Relaxed structures: InGa7Se8

One point defect at a time was put into InGa7Se8: Ga vacancy (site 2 of 7); Ga vacancy (site 4 of 7). The perfect cell has 32 atoms. Its lattice was held, and the atoms relaxed.

InGa7Se8 (P1), relaxed in PBE+D3(BJ) (VASP):
32
Lattice="-1.2807 -3.8024 6.4605 -1.2807 3.8024 6.4605 -15.1071 1.9012 -6.3352" pbc="T T T"
Se -14.145 1.899 -3.827
Ga -13.255 1.9 -1.541
Ga -10.832 1.9 -1.046
Se -14.615 -0.003 -0.735
Se -14.615 3.8 -0.735
Se -6.503 1.904 -0.154
Se -9.856 -0.003 0.246
Ga -5.566 0.002 1.143
Ga -3.168 0.001 1.621
In -13.839 -0.001 1.779
In -13.839 3.801 1.779
Ga -11.294 -0.001 2.26
Ga -11.294 3.801 2.26
Se -15.426 1.899 2.633
Se -7.143 0.003 3.065
Se -7.143 3.805 3.065
Se -10.408 -1.903 3.578
Se -10.408 1.899 3.578
Se -2.464 0.002 4.006
Ga -6.22 -1.899 4.374
Ga -6.22 1.903 4.374
Ga -3.822 -1.9 4.849
Ga -3.822 1.902 4.849
Ga -14.536 1.9 4.92
Ga -12.112 1.9 5.414
Se -7.784 1.904 6.306
Se -11.137 -0.003 6.706
Se -3.095 -1.9 7.226
Se -3.095 1.903 7.226
Ga -6.846 0.002 7.604
Ga -4.449 0.001 8.082
Se -3.745 0.002 10.466

A neutral Ga vacancy (site 2 of 7) in InGa7Se8 (P1), 32-atom cell, spin-polarized, relaxed in PBE+D3(BJ) (VASP):
31
Lattice="-1.2807 -3.8024 6.4605 -1.2807 3.8024 6.4605 -15.1071 1.9012 -6.3352" pbc="T T T"
Se -13.691 2.156 -3.877
Ga -13.289 1.92 -1.497
Ga -10.891 1.899 -0.976
Se -14.727 3.801 -0.769
Se -14.391 -0.002 -0.47
Se -6.558 1.902 -0.192
Se -10.289 -0.008 0.431
Ga -5.619 0.003 1.116
Ga -3.204 0.005 1.591
In -13.889 3.801 1.707
In -12.733 -0.003 1.929
Ga -11.274 3.797 2.312
Se -14.975 1.646 2.582
Se -7.195 0.006 3.043
Se -7.19 3.805 3.048
Se -10.838 -1.731 3.442
Se -10.846 1.714 3.437
Se -2.48 -0.001 3.971
Ga -6.257 -1.895 4.346
Ga -6.249 1.901 4.348
Ga -3.844 -1.899 4.828
Ga -3.834 1.904 4.827
Ga -14.573 1.881 4.961
Ga -12.174 1.891 5.484
Se -7.837 1.909 6.267
Se -11.151 -0.006 6.755
Se -3.118 -1.896 7.207
Se -3.12 1.904 7.212
Ga -6.905 0.004 7.572
Ga -4.49 0.001 8.051
Se -3.761 0.008 10.43

A neutral Ga vacancy (site 4 of 7) in InGa7Se8 (P1), 32-atom cell, spin-polarized, relaxed in PBE+D3(BJ) (VASP):
31
Lattice="-1.2807 -3.8024 6.4605 -1.2807 3.8024 6.4605 -15.1071 1.9012 -6.3352" pbc="T T T"
Se -14.189 1.906 -3.822
Ga -13.282 1.905 -1.541
Ga -10.851 1.904 -1.022
Se -14.635 0.001 -0.731
Se -14.64 3.808 -0.738
Se -6.299 1.788 0.196
Se -9.87 0.001 0.269
Ga -5.444 0.001 1.707
In -13.864 -0.006 1.783
In -13.867 3.819 1.775
Ga -11.311 -0.001 2.282
Ga -11.315 3.809 2.273
Se -15.441 1.907 2.62
Se -3.277 -0.005 2.987
Se -7.144 3.802 3.146
Se -7.24 0.001 3.415
Se -10.424 -1.905 3.604
Se -10.431 1.909 3.599
Ga -6.23 -1.985 4.567
Ga -6.227 1.985 4.567
Ga -3.788 -1.906 4.662
Ga -3.785 1.892 4.662
Ga -14.563 1.905 4.91
Ga -12.136 1.906 5.435
Se -11.144 0.005 6.726
Se -7.577 2.017 6.656
Se -3.018 -1.917 6.928
Se -3.008 1.889 6.923
Ga -6.655 0 7.801
Ga -4.178 -0.008 7.837
Se -3.697 -0.005 10.277
